Relaxed structures: MgSe

Biaxial strain was applied to MgSe in the (111) plane. Positive strain is tensile. The atoms and the rest of the lattice relaxed, so that the only stress is the imposed one.

MgSe (Fm-3m), relaxed in PBE+D4 (CP2K):
{"group": "Fm-3m", "cell": {"a": 5.487}, "sites": [["Mg", "4a", 0, 0, 0], ["Se", "4b", 0, 0, 0.5]]}

MgSe (Fm-3m), -1.2% biaxial strain in the (111) plane, relaxed in PBEsol (VASP):
{"group": "R-3m", "cell": {"a": 3.806, "c": 9.503}, "sites": [["Mg", "3a", 0, 0, 0], ["Se", "3b", 0, 0, 0.5]]}

MgSe (Fm-3m), -1.2% biaxial strain in the (111) plane, relaxed in PBE (Quantum ESPRESSO):
{"group": "R-3m", "cell": {"a": 3.848, "c": 9.604}, "sites": [["Mg", "3a", 0, 0, 0], ["Se", "3b", 0, 0, 0.5]]}

MgSe (Fm-3m), -1.2% biaxial strain in the (111) plane, relaxed in PBE+D4 (CP2K):
{"group": "R-3m", "cell": {"a": 3.833, "c": 9.561}, "sites": [["Mg", "3a", 0, 0, 0], ["Se", "3b", 0, 0, 0.5]]}

MgSe (Fm-3m), +1.2% biaxial strain in the (111) plane, relaxed in PBEsol (VASP):
{"group": "R-3m", "cell": {"a": 3.898, "c": 9.368}, "sites": [["Mg", "3a", 0, 0, 0], ["Se", "3b", 0, 0, 0.5]]}

MgSe (Fm-3m), +1.2% biaxial strain in the (111) plane, relaxed in PBE (Quantum ESPRESSO):
{"group": "R-3m", "cell": {"a": 3.941, "c": 9.476}, "sites": [["Mg", "3a", 0, 0, 0], ["Se", "3b", 0, 0, 0.5]]}

MgSe (Fm-3m), +1.2% biaxial strain in the (111) plane, relaxed in PBE+D4 (CP2K):
{"group": "R-3m", "cell": {"a": 3.926, "c": 9.445}, "sites": [["Mg", "3a", 0, 0, 0], ["Se", "3b", 0, 0, 0.5]]}

MgSe (Fm-3m), +2.4% biaxial strain in the (111) plane, relaxed in PBEsol (VASP):
{"group": "R-3m", "cell": {"a": 3.944, "c": 9.301}, "sites": [["Mg", "3a", 0, 0, 0], ["Se", "3b", 0, 0, 0.5]]}

MgSe (Fm-3m), +2.4% biaxial strain in the (111) plane, relaxed in PBE (Quantum ESPRESSO):
{"group": "R-3m", "cell": {"a": 3.988, "c": 9.413}, "sites": [["Mg", "3a", 0, 0, 0], ["Se", "3b", 0, 0, 0.5]]}

MgSe (Fm-3m), +2.4% biaxial strain in the (111) plane, relaxed in PBE+D4 (CP2K):
{"group": "R-3m", "cell": {"a": 3.973, "c": 9.387}, "sites": [["Mg", "3a", 0, 0, 0], ["Se", "3b", 0, 0, 0.5]]}

MgSe (Fm-3m), +2.4% biaxial strain in the (111) plane, other dimensions held, relaxed in PBEsol (VASP):
{"group": "R-3m", "cell": {"a": 3.944, "c": 9.435}, "sites": [["Mg", "3a", 0, 0, 0], ["Se", "3b", 0, 0, 0.5]]}

MgSe (Fm-3m), +2.4% biaxial strain in the (111) plane, other dimensions held, relaxed in PBE (Quantum ESPRESSO):
{"group": "R-3m", "cell": {"a": 3.988, "c": 9.54}, "sites": [["Mg", "3a", 0, 0, 0], ["Se", "3b", 0, 0, 0.5]]}

MgSe (Fm-3m), +2.4% biaxial strain in the (111) plane, other dimensions held, relaxed in PBE+D4 (CP2K):
{"group": "R-3m", "cell": {"a": 3.973, "c": 9.503}, "sites": [["Mg", "3a", 0, 0, 0], ["Se", "3b", 0, 0, 0.5]]}
